Relaxed structures: SiO2

In SiO2, a fraction x of the Si atoms was replaced by Ti. Every composition used one cell of 18 atoms with 6 of these sites, and the atoms and the lattice relaxed.

SiO2 (C2/c), relaxed in PBEsol (VASP):
{"group": "C2/c", "cell": {"a": 13.897, "b": 4.929, "c": 8.795, "beta": 128.85}, "sites": [["O", "8f", 0.0653, 0.2205, 0.6888], ["O", "8f", 0.1044, 0.1627, 0.4318], ["O", "8f", 0.213, 0.4418, 0.19], ["Si", "4e", 0, 0.0284, 0.75], ["Si", "8f", 0.1668, 0.2459, 0.6546]]}

TiSi2O6 (Cc), relaxed in PBEsol (VASP):
{"group": "Cc", "cell": {"a": 14.478, "b": 5.458, "c": 9.142, "beta": 127.94}, "sites": [["O", "4a", 0.0691, 0.1797, 0.6936], ["O", "4a", 0.1009, 0.1573, 0.4345], ["O", "4a", 0.2155, 0.4886, 0.7039], ["O", "4a", 0.2699, 0.0195, 0.7813], ["O", "4a", 0.4082, 0.3354, 0.5848], ["O", "4a", 0.438, 0.3089, 0.3037], ["Si", "4a", 0.0059, 0.0118, 0.7558], ["Si", "4a", 0.1628, 0.2115, 0.6521], ["Ti", "4a", 0.3297, 0.285, 0.3404]]}

Ti2SiO6 (Cc), relaxed in PBEsol (VASP):
{"group": "Cc", "cell": {"a": 15.287, "b": 5.275, "c": 9.763, "beta": 129.6}, "sites": [["O", "4a", 0.0901, 0.1965, 0.9557], ["O", "4a", 0.0936, 0.1887, 0.2324], ["O", "4a", 0.2046, 0.4451, 0.7075], ["O", "4a", 0.2817, 0.0857, 0.279], ["O", "4a", 0.4128, 0.3048, 0.7615], ["O", "4a", 0.4163, 0.2963, 0.0631], ["Si", "4a", 0.1661, 0.2574, 0.1673], ["Ti", "4a", 0.0062, 0.0045, 0.7562], ["Ti", "4a", 0.3285, 0.2405, 0.8274]]}

TiO2 (C2/c), relaxed in PBEsol (VASP):
{"group": "C2/c", "cell": {"a": 15.764, "b": 5.542, "c": 10.071, "beta": 129.69}, "sites": [["O", "8f", 0.0852, 0.1886, 0.941], ["O", "8f", 0.0873, 0.1849, 0.2342], ["O", "8f", 0.2105, 0.4293, 0.7118], ["Ti", "4e", 0, 0.002, 0.75], ["Ti", "8f", 0.1672, 0.2568, 0.1679]]}
